Relaxed structures: LuFe2

The amount of Sc in LuFe2 was varied, by putting it in place of one Lu atom in cells of 24 and 12 atoms. In each cell the atoms and the lattice relaxed.

Sc substituting for Lu in LuFe2 (Fd-3m), 12.5% Sc, spin-polarized, relaxed in PBE (VASP):
{"group": "P-43m", "cell": {"a": 7.115}, "sites": [["Fe", "4e", 0.3747, 0.3747, 0.6253], ["Fe", "12i", 0.1243, 0.1243, 0.6264], ["Lu", "3c", 0, 0.5, 0.5], ["Lu", "4e", 0.248, 0.248, 0.248], ["Sc", "1a", 0, 0, 0]]}

Sc substituting for Lu in LuFe2 (Fd-3m), 25% Sc, spin-polarized, relaxed in PBE (VASP):
{"group": "P-4m2", "cell": {"a": 5.014, "c": 7.093}, "sites": [["Fe", "4j", 0, 0.249, 0.6267], ["Fe", "4k", 0.2488, 0.5, 0.8764], ["Lu", "1c", 0.5, 0.5, 0.5], ["Lu", "2g", 0, 0.5, 0.2461], ["Sc", "1a", 0, 0, 0]]}
